Relaxed structures from a DFT study of H on Se's site in InSe (R3m)

They can include metastable forms and reference structures, such as a clean host or a free molecule. Learned potentials proposed many of the starting structures, and made any amorphous part.

A periodic cell (HIn24Se23, charge +1), relaxed in r2SCAN+rVV10:
48
Lattice="-8.0384 2.3205 -8.4174 -2.0096 -8.1217 -8.4174 -10.048 1.1602 8.4174" pbc="T T T"
In -10.045 -5.794 -14.174
Se -10.048 -3.498 -12.862
Se -6.08 -5.821 -9.765
Se -8.122 -2.48 -9.75
Se -12.084 -2.334 -9.748
H -9.574 -6.078 -8.874
In -16.135 -4.638 -8.514
In -10.047 -1.174 -8.483
In -6.073 -1.232 -8.526
In -8.091 -4.788 -8.427
In -12.368 -4.463 -8.268
In -16.093 -4.635 -5.719
In -4.021 -4.648 -5.715
In -6.04 -1.167 -5.734
In -14.079 -1.144 -5.693
In -10.032 -1.142 -5.701
In -8.034 -4.659 -5.644
In -12.047 -4.644 -5.486
Se -6.043 1.158 -4.463
Se -14.116 -5.817 -4.396
Se -6.009 -5.816 -4.417
Se -16.084 -2.319 -4.445
Se -12.049 -2.263 -4.398
Se -8.037 -2.321 -4.435
Se -4.038 -2.327 -4.44
Se -14.033 1.161 -4.403
Se -10.008 1.173 -4.428
Se -10.025 -5.805 -4.33
Se -12.057 -4.601 -1.363
Se -8.062 -4.621 -1.353
Se -14.058 -1.158 -1.363
Se -2.009 -1.191 -1.373
Se -16.097 2.272 -1.37
Se -6.049 -1.092 -1.333
Se -9.957 -1.009 -1.298
Se -12.036 2.342 -1.344
In -14.093 -3.477 -0.089
In -10.053 -3.41 -0.09
In -6.083 -3.428 -0.069
In -12.067 0.012 -0.056
In -3.98 -0.017 -0.064
In -7.951 0.14 0.01
In -10.061 -3.481 2.7
In -12.065 -0.013 2.73
In -3.992 -0.008 2.722
In -8.022 0.011 2.793
Se -10.044 -1.172 3.997
In -10.052 1.173 8.296

A periodic cell (HIn24Se23, charge -1), relaxed in r2SCAN+rVV10:
48
Lattice="-8.0384 2.3205 -8.4174 -2.0096 -8.1217 -8.4174 -10.048 1.1602 8.4174" pbc="T T T"
In -10.068 -5.793 -14.117
Se -10.008 -3.492 -12.805
Se -5.892 -5.819 -9.732
Se -12.052 -2.51 -9.671
Se -8.063 -2.385 -9.694
H -9.059 -5.807 -9.114
In -11.989 -5.068 -8.602
In -7.862 -4.691 -8.391
In -16.148 -4.634 -8.445
In -10.097 -1.268 -8.421
In -6.081 -1.18 -8.427
In -12.077 -4.63 -5.788
In -16.072 -4.635 -5.663
In -14.052 -1.141 -5.742
In -7.991 -4.614 -5.618
In -4.007 -4.644 -5.618
In -10.056 -1.171 -5.633
In -6.038 -1.145 -5.634
Se -14.123 1.18 -4.485
Se -14.07 -5.817 -4.414
Se -10.048 -5.75 -4.413
Se -16.06 -2.294 -4.44
Se -12.089 -2.326 -4.416
Se -4.018 -2.309 -4.377
Se -10.05 1.176 -4.389
Se -6.048 1.198 -4.391
Se -5.992 -5.823 -4.346
Se -8.028 -2.292 -4.344
Se -10.132 -1.159 -1.358
Se -12.242 2.277 -1.353
Se -12.051 -4.66 -1.312
Se -8.056 -4.645 -1.325
Se -2.093 -1.258 -1.285
Se -14.157 -1.21 -1.306
Se -16.148 2.292 -1.299
Se -6.218 -1.002 -1.248
In -8.343 0.581 -0.217
In -10.048 -3.445 -0.071
In -6.038 -3.448 -0.115
In -12.143 -0.035 -0.089
In -4.096 -0.013 -0.059
In -0.083 -0.031 -0.068
In -14.013 -3.496 0.014
In -8.036 0.105 2.567
In -10.04 -3.459 2.713
In -12.073 0.002 2.705
In -4.033 0.008 2.735
Se -10.015 -1.122 3.931

A periodic cell (HIn24Se23, charge -3), relaxed in r2SCAN+rVV10:
48
Lattice="-8.0384 2.3205 -8.4174 -2.0096 -8.1217 -8.4174 -10.048 1.1602 8.4174" pbc="T T T"
In -10.042 -5.818 -14.071
Se -10.041 -3.514 -12.774
Se -5.898 -5.875 -9.752
Se -8.001 -2.393 -9.649
Se -12.145 -2.319 -9.649
H -10.137 -4.578 -9.546
In -8.363 -5.083 -8.764
In -11.75 -4.997 -8.75
In -4.028 -4.696 -8.396
In -16.081 -4.638 -8.416
In -10.059 -1.291 -8.448
In -6.07 -1.207 -8.397
In -8.061 2.288 -8.436
In -11.952 -4.675 -5.904
In -8.031 -4.648 -5.886
In -16.036 -4.658 -5.636
In -4.053 -4.681 -5.61
In -14.028 -1.15 -5.639
In -10.026 -1.199 -5.644
In -6.055 -1.18 -5.609
Se -13.978 -5.807 -4.466
Se -10.013 -5.837 -4.464
Se -6.052 -5.833 -4.37
Se -12.036 -2.394 -4.416
Se -16.058 -2.332 -4.376
Se -4.004 -2.327 -4.385
Se -10.028 1.15 -4.373
Se -6.014 1.175 -4.354
Se -8.033 -2.346 -4.349
Se -14.021 1.103 -4.288
Se -10.034 -1.166 -1.277
Se -6.118 -1.105 -1.271
Se -12.137 2.311 -1.295
Se -12.018 -4.661 -1.236
Se -8.046 -4.63 -1.237
Se -14.084 -1.209 -1.23
Se -2.032 -1.227 -1.227
Se -16.09 2.295 -1.248
In -12.034 -0.013 -0.053
In -8.101 0.558 -0.147
In -10.033 -3.427 0.015
In -6.042 -3.398 -0.004
In -4.078 -0.027 -0.029
In -8.005 -0.105 2.642
In -12.018 -0.031 2.738
In -10.047 -3.457 2.804
In -4.051 -0.027 2.782
Se -10.071 -1.178 4.102

A periodic cell (HIn24Se23, charge -2, atomic moments summing to 0.6 μB), relaxed in r2SCAN+rVV10:
48
Lattice="-8.0384 2.3205 -8.4174 -2.0096 -8.1217 -8.4174 -10.048 1.1602 8.4174" pbc="T T T"
In -10.076 -5.795 -14.084
Se -10.026 -3.499 -12.762
Se -5.905 -5.782 -9.685
Se -8.064 -2.351 -9.692
Se -12.096 -2.34 -9.722
H -8.932 -6.043 -9.195
In -11.741 -4.952 -8.725
In -8.006 -4.695 -8.423
In -16.071 -4.647 -8.421
In -10.114 -1.236 -8.431
In -6.079 -1.169 -8.415
In -12.14 -4.639 -5.87
In -14.061 -1.127 -5.71
In -16.058 -4.656 -5.634
In -4.018 -4.652 -5.602
In -8.043 -4.629 -5.639
In -10.086 -1.181 -5.631
In -6.056 -1.16 -5.621
Se -10.09 -5.772 -4.446
Se -6.019 -5.828 -4.354
Se -16.065 -2.309 -4.412
Se -12.101 -2.33 -4.408
Se -4.02 -2.313 -4.377
Se -14.127 1.181 -4.433
Se -10.061 1.17 -4.377
Se -6.058 1.186 -4.375
Se -14.094 -5.833 -4.346
Se -8.056 -2.303 -4.343
Se -12.054 -4.665 -1.291
Se -8.053 -4.649 -1.281
Se -14.127 -1.179 -1.261
Se -10.158 -1.228 -1.343
Se -2.053 -1.213 -1.264
Se -6.131 -1.068 -1.302
Se -16.116 2.32 -1.263
Se -12.141 2.313 -1.315
In -8.255 0.541 -0.354
In -6.038 -3.414 -0.081
In -12.086 0.01 -0.063
In -4.092 0.002 -0.055
In -14.011 -3.48 0.032
In -10.054 -3.47 -0.029
In -0.055 -0.014 -0.033
In -8.021 0.084 2.495
In -12.065 0.019 2.731
In -4.059 -0.009 2.749
In -10.051 -3.466 2.755
Se -10.007 -1.119 3.94

A periodic cell (HIn24Se23, atomic moments summing to 0.5 μB), relaxed in r2SCAN+rVV10:
48
Lattice="-8.0384 2.3205 -8.4174 -2.0096 -8.1217 -8.4174 -10.048 1.1602 8.4174" pbc="T T T"
In -10.059 -5.788 -14.15
Se -10.028 -3.485 -12.843
Se -5.971 -5.83 -9.764
Se -12.066 -2.482 -9.654
Se -8.089 -2.426 -9.737
H -9.294 -5.889 -9.075
In -7.992 -4.757 -8.47
In -16.14 -4.632 -8.484
In -6.08 -1.21 -8.48
In -12.093 -4.89 -8.403
In -10.074 -1.235 -8.449
In -16.087 -4.63 -5.695
In -8.015 -4.641 -5.675
In -4.02 -4.639 -5.668
In -6.034 -1.158 -5.684
In -14.07 -1.144 -5.713
In -10.035 -1.148 -5.662
In -12.063 -4.635 -5.584
Se -14.078 1.182 -4.452
Se -14.108 -5.825 -4.396
Se -6.009 -5.811 -4.391
Se -16.078 -2.305 -4.437
Se -12.067 -2.276 -4.391
Se -8.027 -2.319 -4.402
Se -4.029 -2.321 -4.396
Se -10.026 1.185 -4.403
Se -6.05 1.179 -4.432
Se -10.021 -5.752 -4.331
Se -14.119 -1.191 -1.35
Se -12.049 -4.629 -1.339
Se -8.05 -4.63 -1.344
Se -2.057 -1.243 -1.335
Se -10.041 -1.062 -1.33
Se -6.165 -1.036 -1.252
Se -16.123 2.28 -1.338
Se -12.15 2.308 -1.349
In -6.053 -3.453 -0.084
In -10.04 -3.421 -0.092
In -12.126 -0.014 -0.089
In -4.037 -0.025 -0.067
In -8.17 0.403 -0.059
In -14.053 -3.49 -0.042
In -10.047 -3.468 2.698
In -12.088 -0.004 2.706
In -4.001 0.009 2.723
In -8.035 0.098 2.736
Se -10.041 -1.139 3.954
In -10.097 1.144 8.315

A periodic cell (HIn24Se23, charge +1), relaxed in r2SCAN+rVV10:
48
Lattice="-8.0384 2.3205 -8.4174 -2.0096 -8.1217 -8.4174 -10.048 1.1602 8.4174" pbc="T T T"
In -10.064 -5.816 -14.024
Se -10.051 -3.48 -12.757
Se -10.099 -5.828 -9.78
Se -6.003 -5.832 -9.727
Se -12.076 -2.325 -9.668
Se -8.047 -2.282 -9.719
In -8.079 -4.666 -8.624
In -12.075 -4.661 -8.445
In -16.079 -4.638 -8.393
In -14.068 -1.172 -8.354
In -10.064 -1.154 -8.415
In -8.057 2.311 -8.394
In -7.736 -4.482 -5.841
In -12.044 -4.771 -5.654
In -16.065 -4.643 -5.603
In -3.995 -4.634 -5.637
In -14.057 -1.18 -5.555
In -10.053 -1.177 -5.63
In -6 -1.124 -5.639
H -10.567 -6.095 -5.212
Se -6.05 -5.798 -4.351
Se -8.026 -2.356 -4.368
Se -14.138 1.248 -4.375
Se -14.047 -5.824 -4.32
Se -11.994 -2.443 -4.343
Se -16.082 -2.329 -4.305
Se -4.037 -2.333 -4.337
Se -10.075 1.137 -4.337
Se -6.028 1.161 -4.322
Se -12.05 -4.655 -1.256
Se -14.066 -1.153 -1.284
Se -10.071 -1.176 -1.276
Se -2.015 -1.166 -1.279
Se -12.083 2.312 -1.278
Se -16.083 2.351 -1.267
Se -8.036 -4.635 -1.233
Se -6.052 -1.183 -1.238
In -14.067 -3.474 -0.017
In -10.052 -3.483 0.027
In -16.07 0.02 -0.02
In -12.065 0 0.013
In -8.071 0.002 -0.026
In -4.023 -0.021 -0.004
In -10.037 -3.47 2.813
In -12.075 -0.019 2.809
In -4.027 -0.006 2.779
In -8.143 0.063 2.767
Se -10.049 -1.137 4.114

A periodic cell (HIn24Se23, charge -1), relaxed in r2SCAN+rVV10:
48
Lattice="-8.0384 2.3205 -8.4174 -2.0096 -8.1217 -8.4174 -10.048 1.1602 8.4174" pbc="T T T"
In -10.114 -5.832 -14.036
Se -10.005 -3.489 -12.818
Se -10.05 -5.755 -9.681
Se -6.061 -5.797 -9.677
Se -12.077 -2.32 -9.687
Se -8.048 -2.349 -9.664
In -16.079 -4.635 -8.459
In -10.067 -1.176 -8.419
In -14.063 -1.147 -8.401
In -8.061 -4.658 -8.32
In -12.099 -4.64 -8.342
In -16.106 -4.625 -5.674
In -3.948 -4.647 -5.706
In -6.037 -1.144 -5.687
In -10.072 -1.242 -5.635
In -14.041 -1.14 -5.599
In -11.941 -5.083 -5.537
In -7.935 -4.696 -5.517
H -9.1 -5.624 -4.578
Se -14.257 1.315 -4.468
Se -5.844 -5.828 -4.36
Se -12.024 -2.532 -4.427
Se -4.085 -2.363 -4.382
Se -16.064 -2.316 -4.377
Se -8.003 -2.307 -4.378
Se -10.115 1.092 -4.371
Se -6.059 1.16 -4.393
Se -14.209 -5.851 -4.347
Se -12.039 -4.668 -1.305
Se -8.028 -4.628 -1.301
Se -2.036 -1.171 -1.273
Se -14.069 -1.146 -1.329
Se -10.053 -1.133 -1.27
Se -12.081 2.307 -1.304
Se -16.109 2.359 -1.308
Se -6.078 -1.138 -1.23
In -14.064 -3.475 -0.072
In -16.081 0.016 -0.059
In -10.039 -3.463 -0.036
In -12.078 0.004 -0.004
In -4.042 -0.002 0.008
In -0.036 -0.009 0.009
In -8.073 0.063 0.104
In -10.015 -3.462 2.747
In -12.131 -0.035 2.796
In -4.078 -0.006 2.793
In -8.357 0.503 2.907
Se -10.123 -1.191 4.061

A periodic cell (HIn24Se23, charge -3), relaxed in r2SCAN+rVV10:
48
Lattice="-8.0384 2.3205 -8.4174 -2.0096 -8.1217 -8.4174 -10.048 1.1602 8.4174" pbc="T T T"
In -10.088 -5.82 -14.075
Se -10.071 -3.489 -12.862
Se -6.044 -5.799 -9.769
Se -12.043 -2.276 -9.803
Se -8.07 -2.334 -9.719
Se -9.997 -5.748 -9.587
In -4.07 -4.659 -8.478
In -16.053 -4.646 -8.511
In -10.064 -1.174 -8.443
In -12.104 -4.585 -8.35
In -7.955 -4.606 -8.143
In -16.039 -4.665 -5.722
In -4.101 -4.655 -5.688
In -14.001 -1.221 -5.707
In -6.088 -1.162 -5.714
In -11.612 -4.954 -5.565
In -10.084 -1.18 -5.635
In -8.582 -4.708 -5.254
Se -14.059 -5.787 -4.455
Se -16.06 -2.344 -4.463
Se -4.071 -2.306 -4.451
Se -14.117 1.067 -4.459
Se -6.02 1.185 -4.452
H -9.058 -6.493 -4.351
Se -6.057 -5.75 -4.395
Se -12.047 -2.43 -4.422
Se -10.112 1.182 -4.425
Se -8.03 -2.138 -4.311
Se -12.073 2.314 -1.383
Se -12.035 -4.63 -1.308
Se -8.053 -4.622 -1.338
Se -14.08 -1.161 -1.314
Se -2.039 -1.139 -1.271
Se -16.104 2.349 -1.341
Se -9.97 -1.064 -1.185
Se -6.085 -1.103 -1.204
In -5.99 -3.476 -0.071
In -16.129 -0.003 -0.08
In -12.073 -6.953 -0.025
In -10.034 -3.43 -0.042
In -12.074 0.037 -0.044
In -4.045 0.06 0
In -8.005 0.149 0.307
In -10.049 -3.493 2.731
In -12.079 0.023 2.744
In -4.134 0.061 2.795
In -8.227 0.473 3.188
Se -10.166 -1.245 4.043

A periodic cell (HIn24Se23, charge -2, atomic moments summing to 0.6 μB), relaxed in r2SCAN+rVV10:
48
Lattice="-8.0384 2.3205 -8.4174 -2.0096 -8.1217 -8.4174 -10.048 1.1602 8.4174" pbc="T T T"
In -10.092 -5.837 -14.07
Se -10.022 -3.516 -12.827
Se -12.088 -2.268 -9.755
Se -6.062 -5.807 -9.7
Se -8.069 -2.335 -9.69
Se -10.102 -5.746 -9.624
In -16.073 -4.663 -8.503
In -10.095 -1.176 -8.435
In -12.193 -4.577 -8.328
In -8.075 -4.644 -8.344
In -16.07 -4.662 -5.714
In -3.961 -4.647 -5.706
In -6.069 -1.182 -5.688
In -10.094 -1.244 -5.639
In -14.033 -1.149 -5.626
In -11.785 -4.943 -5.515
In -8.087 -4.742 -5.538
H -8.933 -5.993 -4.611
Se -14.135 -5.82 -4.405
Se -5.887 -5.801 -4.395
Se -16.069 -2.351 -4.423
Se -12.06 -2.42 -4.373
Se -8.039 -2.34 -4.376
Se -4.07 -2.338 -4.418
Se -10.069 1.097 -4.391
Se -6.045 1.147 -4.428
Se -14.16 1.2 -4.409
Se -12.105 2.295 -1.393
Se -12.035 -4.652 -1.329
Se -8.042 -4.633 -1.307
Se -14.089 -1.161 -1.328
Se -2.06 -1.155 -1.272
Se -16.128 2.342 -1.336
Se -9.987 -1.085 -1.19
Se -6.136 -1.087 -1.175
In -14.074 -3.487 -0.075
In -16.105 0.005 -0.061
In -10.042 -3.451 -0.038
In -6.025 -3.452 -0.005
In -12.083 0.026 -0.042
In -4.065 0.007 0.024
In -0.039 0.002 -0.024
In -8.065 0.148 0.324
In -10.032 -3.483 2.741
In -12.092 -0.005 2.757
In -4.074 -0.016 2.816
In -8.258 0.608 3.207
Se -10.162 -1.234 4.047

A periodic cell (HIn24Se23, atomic moments summing to 0.6 μB), relaxed in r2SCAN+rVV10:
48
Lattice="-8.0384 2.3205 -8.4174 -2.0096 -8.1217 -8.4174 -10.048 1.1602 8.4174" pbc="T T T"
In -10.052 -5.812 -14.039
Se -9.986 -3.461 -12.797
Se -10.085 -5.747 -9.771
Se -6.015 -5.826 -9.714
Se -12.089 -2.291 -9.702
Se -8.033 -2.306 -9.714
In -8.052 -4.653 -8.481
In -12.098 -4.62 -8.456
In -2.017 -8.118 -8.411
In -16.092 -4.633 -8.405
In -10.053 -1.166 -8.438
In -8.049 -4.995 -5.657
In -12.158 -4.747 -5.663
In -3.972 -4.655 -5.671
In -10.025 -1.265 -5.656
In -16.144 -4.649 -5.617
In -14.062 -1.161 -5.599
In -6.057 -1.25 -5.643
In -11.994 2.246 -5.623
H -10.896 -5.95 -5.074
Se -8.058 -2.56 -4.46
Se -5.903 -5.879 -4.358
Se -12.032 -2.422 -4.373
Se -4.009 -2.354 -4.368
Se -10.004 1.053 -4.36
Se -6.07 1.086 -4.362
Se -14.091 1.224 -4.385
Se -14.151 -5.809 -4.331
Se -16.075 -2.32 -4.34
Se -12.019 -4.646 -1.282
Se -8.046 -4.638 -1.267
Se -14.06 -1.152 -1.292
Se -2.004 -1.165 -1.285
Se -10.038 -1.133 -1.252
Se -16.084 2.346 -1.282
Se -12.097 2.321 -1.288
Se -6.061 -1.135 -1.242
In -14.056 -3.482 -0.043
In -10.036 -3.457 0.013
In -6.045 -3.462 0.02
In -16.075 0.01 -0.022
In -12.068 0.014 0.01
In -4.007 -0.013 0.002
In -8.054 0.1 -0.01
In -9.992 -3.395 2.799
In -12.054 0.001 2.803
In -7.943 0.39 2.788
Se -9.924 -1.019 4.006

A periodic cell (HIn24Se23, charge +1), relaxed in r2SCAN+rVV10:
48
Lattice="-8.0384 2.3205 -8.4174 -2.0096 -8.1217 -8.4174 -10.048 1.1602 8.4174" pbc="T T T"
In -10.04 -5.832 -13.978
Se -10.084 -3.49 -12.724
Se -10.08 -5.835 -9.826
Se -6.027 -5.856 -9.669
Se -12.088 -2.339 -9.673
Se -8.051 -2.333 -9.671
In -12.054 -4.69 -8.496
In -8.096 -4.703 -8.535
In -4.039 -4.671 -8.375
In -14.093 -1.221 -8.353
In -10.071 -1.181 -8.405
In -6.035 -1.181 -8.389
In -16.082 -4.679 -8.333
In -8.048 2.285 -8.347
In -11.975 -4.713 -5.702
In -8.114 -4.707 -5.734
In -4.082 -4.669 -5.583
In -14.071 -1.234 -5.558
In -10.053 -1.181 -5.622
In -6.048 -1.221 -5.594
In -12.049 2.268 -5.612
In -16.039 -4.688 -5.546
In -18.08 -1.174 -5.534
H -10.124 -5.745 -5.285
Se -6.161 -5.847 -4.352
Se -8.095 -2.455 -4.363
Se -14.11 1.173 -4.355
Se -13.937 -5.829 -4.328
Se -16.078 -2.365 -4.265
Se -11.999 -2.44 -4.335
Se -4.032 -2.356 -4.302
Se -10.057 1.114 -4.305
Se -6.013 1.097 -4.302
Se -12.054 -4.674 -1.194
Se -8.073 -4.688 -1.202
Se -14.077 -1.195 -1.236
Se -10.086 -1.22 -1.232
Se -6.035 -1.226 -1.23
Se -2 -1.184 -1.25
Se -16.078 2.316 -1.215
Se -12.096 2.268 -1.235
In -8.06 0.006 -0.113
In -4.014 -0.054 0.025
In -10.057 -3.517 0.095
In -12.081 -0.044 0.057
In -8.047 -0.047 2.689
In -12.064 -0.045 2.844
Se -9.982 -1.108 4.12

A periodic cell (HIn24Se23, charge -1), relaxed in r2SCAN+rVV10:
48
Lattice="-8.0384 2.3205 -8.4174 -2.0096 -8.1217 -8.4174 -10.048 1.1602 8.4174" pbc="T T T"
In -10.132 -5.821 -14.053
Se -10.008 -3.473 -12.837
Se -6.045 -5.792 -9.729
Se -10.081 -5.727 -9.718
Se -12.098 -2.293 -9.723
Se -8.047 -2.313 -9.716
In -16.089 -4.618 -8.466
In -10.076 -1.167 -8.459
In -2.056 -8.107 -8.425
In -12.124 -4.605 -8.361
In -8.056 -4.636 -8.424
In -16.142 -4.62 -5.682
In -3.943 -4.633 -5.733
In -10.089 -1.254 -5.677
In -6.074 -1.168 -5.691
In -7.906 -4.751 -5.633
In -14.064 -1.125 -5.617
In -11.984 -5.042 -5.549
H -8.998 -5.837 -4.838
Se -14.263 1.317 -4.485
Se -14.237 -5.829 -4.356
Se -5.84 -5.828 -4.394
Se -12.05 -2.502 -4.446
Se -8.049 -2.394 -4.424
Se -4.096 -2.354 -4.398
Se -16.079 -2.309 -4.386
Se -10.123 1.075 -4.4
Se -6.093 1.145 -4.409
Se -12.028 -4.642 -1.321
Se -8.043 -4.612 -1.307
Se -2.041 -1.154 -1.295
Se -14.073 -1.124 -1.338
Se -10.044 -1.094 -1.252
Se -12.096 2.328 -1.324
Se -16.119 2.375 -1.312
Se -6.104 -1.109 -1.239
In -14.063 -3.459 -0.1
In -16.09 0.031 -0.066
In -10.041 -3.434 -0.033
In -6.035 -3.444 0
In -12.086 0.034 -0.009
In -4.048 0.013 -0.017
In -8.069 0.122 0.117
In -10.015 -3.423 2.749
In -12.137 -0.012 2.79
In -4.088 -0.015 2.771
In -8.316 0.619 2.913
Se -10.099 -1.132 4.033

A periodic cell (HIn24Se23, charge -1), relaxed in r2SCAN+rVV10:
48
Lattice="-8.0384 2.3205 -8.4174 -2.0096 -8.1217 -8.4174 -10.048 1.1602 8.4174" pbc="T T T"
In -10.047 -5.798 -14.041
Se -9.934 -3.445 -12.811
Se -12.075 -2.246 -9.76
Se -6.044 -5.805 -9.678
Se -10.055 -5.721 -9.703
Se -8.02 -2.342 -9.698
In -12.123 -4.584 -8.523
In -10.034 -1.179 -8.453
In -2.013 -8.106 -8.412
In -16.094 -4.636 -8.43
In -6.041 -1.161 -8.431
In -8.037 -4.635 -8.267
In -12.276 -4.718 -5.753
In -3.942 -4.652 -5.669
In -10.005 -1.291 -5.666
In -16.189 -4.639 -5.646
In -6.08 -1.271 -5.634
In -14.027 -1.169 -5.64
In -11.986 2.238 -5.61
In -8.155 -5.131 -5.44
H -11.171 -5.939 -5.154
Se -8.062 -2.573 -4.422
Se -12.026 -2.445 -4.405
Se -16.058 -2.309 -4.379
Se -3.989 -2.336 -4.39
Se -9.981 1.037 -4.376
Se -14.035 1.143 -4.374
Se -6.084 1.083 -4.37
Se -5.821 -5.893 -4.345
Se -14.227 -5.774 -4.336
Se -12.007 -4.63 -1.278
Se -8.045 -4.632 -1.276
Se -2.002 -1.155 -1.272
Se -14.051 -1.15 -1.267
Se -16.094 2.336 -1.288
Se -12.118 2.312 -1.327
Se -10.003 -1.094 -1.233
Se -6.078 -1.096 -1.231
In -14.064 -3.491 -0.034
In -10.024 -3.422 0.011
In -6.027 -3.437 -0.015
In -12.049 0.026 0.017
In -4.016 0.004 0.015
In -8.045 0.133 0.126
In -9.958 -3.328 2.797
In -12.014 0.041 2.813
In -7.808 0.577 2.92
Se -9.875 -0.96 4.006

A periodic cell (HIn64Se63, charge +1), relaxed in r2SCAN+rVV10:
128
Lattice="-16.0767 0 0 -8.0384 -13.9229 0 -8.0384 -4.641 16.8348" pbc="T T T"
In -24.11 -13.917 2.762
In -20.09 -13.916 2.764
In -16.07 -13.906 2.755
In -12.058 -13.912 2.763
In -22.1 -10.435 2.765
In -18.081 -10.435 2.778
In -14.061 -10.437 2.781
In -10.048 -10.433 2.769
In -20.085 -6.956 2.758
In -16.073 -6.954 2.781
In -12.055 -6.956 2.769
In -8.037 -6.954 2.765
In -18.08 -3.48 2.764
In -14.064 -3.479 2.769
In -10.046 -3.477 2.764
In -6.022 -3.473 2.756
Se -20.095 -11.599 4.042
Se -16.073 -11.598 4.048
Se -12.05 -11.599 4.047
Se -8.034 -11.595 4.035
Se -18.086 -8.115 4.048
Se -14.061 -8.115 4.048
Se -10.045 -8.114 4.042
Se -6.022 -8.112 4.031
Se -16.074 -4.632 4.048
Se -12.053 -4.636 4.042
Se -8.031 -4.632 4.031
Se -4.017 -4.637 4.032
Se -14.061 -1.155 4.034
Se -10.037 -1.152 4.029
Se -6.029 -1.153 4.03
Se -2.009 -1.156 4.029
Se -24.142 -13.939 7.03
Se -20.054 -13.937 7.095
Se -16.072 -13.922 7.133
Se -12.072 -13.937 7.118
Se -22.096 -10.399 7.096
Se -18.072 -10.433 7.132
Se -14.054 -10.439 7.143
Se -10.049 -10.45 7.133
Se -20.092 -6.955 7.133
Se -16.069 -6.951 7.143
Se -8.042 -6.96 7.117
Se -18.106 -3.486 7.118
Se -14.075 -3.48 7.134
Se -10.049 -3.486 7.116
Se -6.04 -3.486 7.119
Se -12.064 -6.966 7.154
In -22.129 -12.777 8.19
In -18.069 -12.751 8.397
In -14.065 -12.76 8.405
In -10.05 -12.784 8.35
In -20.076 -9.27 8.397
In -16.061 -9.272 8.408
In -12.05 -9.285 8.426
In -8.042 -9.27 8.386
In -18.083 -5.798 8.407
In -14.066 -5.795 8.426
In -10.045 -5.8 8.401
In -6.036 -5.802 8.396
In -16.096 -2.311 8.351
In -12.05 -2.33 8.384
In -8.044 -2.326 8.395
In -4.038 -2.331 8.396
In -21.806 -12.59 10.967
In -24.216 -16.131 11.137
In -26.077 -12.909 11.136
In -28.181 -16.269 11.179
In -16.093 -16.251 11.179
In -20.1 -16.232 11.164
In -14.042 -12.758 11.19
In -18.037 -12.739 11.188
In -24.105 -9.291 11.165
In -16.04 -9.261 11.193
In -12.017 -9.321 11.215
In -20.05 -9.249 11.188
In -22.122 -5.811 11.18
In -18.069 -5.781 11.192
In -10.045 -5.8 11.185
In -14.079 -5.748 11.216
H -24.617 -14.213 11.621
Se -22.186 -17.266 12.428
Se -20.119 -13.898 12.447
Se -26.044 -10.583 12.426
Se -22.094 -10.475 12.448
Se -16.061 -13.929 12.46
Se -12.019 -13.948 12.457
Se -18.059 -10.427 12.465
Se -14.048 -10.449 12.476
Se -12.055 -6.962 12.453
Se -8.046 -6.989 12.459
Se -20.093 -6.943 12.461
Se -16.071 -6.942 12.477
Se -10.074 -3.473 12.458
Se -6.059 -3.497 12.467
Se -18.089 -3.433 12.457
Se -28.132 -16.237 15.549
Se -24.114 -16.217 15.543
Se -20.097 -16.23 15.548
Se -16.077 -16.237 15.545
Se -26.106 -12.768 15.544
Se -22.115 -12.764 15.545
Se -18.085 -12.757 15.547
Se -14.063 -12.762 15.545
Se -24.109 -9.284 15.548
Se -20.094 -9.277 15.548
Se -16.073 -9.275 15.541
Se -12.047 -9.276 15.538
Se -22.104 -5.799 15.545
Se -18.087 -5.791 15.544
Se -14.059 -5.786 15.534
Se -10.042 -5.794 15.544
In -20.09 -18.555 16.814
In -24.109 -18.55 16.803
In -26.126 -15.079 16.83
In -22.102 -15.075 16.832
In -18.084 -15.077 16.82
In -14.067 -15.081 16.819
In -24.112 -11.598 16.832
In -20.097 -11.599 16.815
In -16.072 -11.594 16.815
In -12.048 -11.598 16.806
In -22.103 -8.116 16.82
In -18.08 -8.114 16.815
In -14.061 -8.11 16.805
In -10.041 -8.115 16.815
In -20.098 -4.635 16.817
In -8.034 -4.635 16.815
